Relaxed structures: BaIr2Sn2

In BaIr2Sn2, every Ir atom was replaced by Co, Ru, Rh or Pt. Each began in the structure of BaIr2Sn2, and the atoms and the lattice relaxed within its symmetry.

BaIr2Sn2 (I4/mmm), relaxed in r2SCAN+rVV10:
{"group": "I4/mmm", "cell": {"a": 4.455, "c": 11.901}, "sites": [["Ba", "2a", 0, 0, 0], ["Ir", "4d", 0, 0.5, 0.25], ["Sn", "4e", 0, 0, 0.365]]}

BaIr2Sn2 (I4/mmm), relaxed in HSE06:
{"group": "I4/mmm", "cell": {"a": 4.457, "c": 11.955}, "sites": [["Ba", "2a", 0, 0, 0], ["Ir", "4d", 0, 0.5, 0.25], ["Sn", "4e", 0, 0, 0.3638]]}

BaCo2Sn2 (I4/mmm), spin-polarized, relaxed in r2SCAN:
{"group": "I4/mmm", "cell": {"a": 4.516, "c": 11.577}, "sites": [["Ba", "2a", 0, 0, 0], ["Co", "4d", 0, 0.5, 0.25], ["Sn", "4e", 0, 0, 0.3558]]}

BaCo2Sn2 (I4/mmm), spin-polarized, relaxed in r2SCAN+rVV10:
{"group": "I4/mmm", "cell": {"a": 4.498, "c": 11.447}, "sites": [["Ba", "2a", 0, 0, 0], ["Co", "4d", 0, 0.5, 0.25], ["Sn", "4e", 0, 0, 0.3567]]}

BaRu2Sn2 (I4/mmm), relaxed in PBEsol:
{"group": "I4/mmm", "cell": {"a": 4.616, "c": 10.999}, "sites": [["Ba", "2a", 0, 0, 0], ["Ru", "4d", 0, 0.5, 0.25], ["Sn", "4e", 0, 0, 0.3577]]}

BaRu2Sn2 (I4/mmm), relaxed in r2SCAN+rVV10:
{"group": "I4/mmm", "cell": {"a": 4.644, "c": 11.053}, "sites": [["Ba", "2a", 0, 0, 0], ["Ru", "4d", 0, 0.5, 0.25], ["Sn", "4e", 0, 0, 0.3559]]}

BaRu2Sn2 (I4/mmm), relaxed in HSE06:
{"group": "I4/mmm", "cell": {"a": 4.681, "c": 10.948}, "sites": [["Ba", "2a", 0, 0, 0], ["Ru", "4d", 0, 0.5, 0.25], ["Sn", "4e", 0, 0, 0.3513]]}

BaRh2Sn2 (I4/mmm), relaxed in PBEsol:
{"group": "I4/mmm", "cell": {"a": 4.445, "c": 11.843}, "sites": [["Ba", "2a", 0, 0, 0], ["Rh", "4d", 0, 0.5, 0.25], ["Sn", "4e", 0, 0, 0.3637]]}

BaRh2Sn2 (I4/mmm), relaxed in r2SCAN+rVV10:
{"group": "I4/mmm", "cell": {"a": 4.469, "c": 11.941}, "sites": [["Ba", "2a", 0, 0, 0], ["Rh", "4d", 0, 0.5, 0.25], ["Sn", "4e", 0, 0, 0.3617]]}

BaRh2Sn2 (I4/mmm), relaxed in HSE06:
{"group": "I4/mmm", "cell": {"a": 4.479, "c": 11.991}, "sites": [["Ba", "2a", 0, 0, 0], ["Rh", "4d", 0, 0.5, 0.25], ["Sn", "4e", 0, 0, 0.3596]]}

BaPt2Sn2 (I4/mmm), unstable to distortion according to a learned potential, relaxed in PBEsol:
{"group": "I4/mmm", "cell": {"a": 4.742, "c": 10.956}, "sites": [["Ba", "2a", 0, 0, 0], ["Pt", "4d", 0, 0.5, 0.25], ["Sn", "4e", 0, 0, 0.3596]]}

BaPt2Sn2 (I4/mmm), unstable to distortion according to a learned potential, relaxed in r2SCAN+rVV10:
{"group": "I4/mmm", "cell": {"a": 4.76, "c": 11.009}, "sites": [["Ba", "2a", 0, 0, 0], ["Pt", "4d", 0, 0.5, 0.25], ["Sn", "4e", 0, 0, 0.3583]]}

BaPt2Sn2 (I4/mmm), unstable to distortion according to a learned potential, relaxed in HSE06:
{"group": "I4/mmm", "cell": {"a": 4.809, "c": 10.98}, "sites": [["Ba", "2a", 0, 0, 0], ["Pt", "4d", 0, 0.5, 0.25], ["Sn", "4e", 0, 0, 0.3555]]}

BaCo2Sn2 (I4/mmm), held on the lattice of BaIr2Sn2, spin-polarized, relaxed in r2SCAN:
{"group": "I4/mmm", "cell": {"a": 4.472, "c": 12.03}, "sites": [["Ba", "2a", 0, 0, 0], ["Co", "4d", 0, 0.5, 0.25], ["Sn", "4e", 0, 0, 0.355]]}

BaCo2Sn2 (I4/mmm), held on the lattice of BaIr2Sn2, spin-polarized, relaxed in PBEsol:
{"group": "I4/mmm", "cell": {"a": 4.432, "c": 11.839}, "sites": [["Ba", "2a", 0, 0, 0], ["Co", "4d", 0, 0.5, 0.25], ["Sn", "4e", 0, 0, 0.3489]]}

BaCo2Sn2 (I4/mmm), held on the lattice of BaIr2Sn2, spin-polarized, relaxed in r2SCAN+rVV10:
{"group": "I4/mmm", "cell": {"a": 4.455, "c": 11.9}, "sites": [["Ba", "2a", 0, 0, 0], ["Co", "4d", 0, 0.5, 0.25], ["Sn", "4e", 0, 0, 0.3562]]}

BaCo2Sn2 (I4/mmm), held on the lattice of BaIr2Sn2, spin-polarized, relaxed in HSE06 (doubtful):
{"group": "I4/mmm", "cell": {"a": 4.456, "c": 11.96}, "sites": [["Ba", "2a", 0, 0, 0], ["Co", "4d", 0, 0.5, 0.25], ["Sn", "4e", 0, 0, 0.374]]}
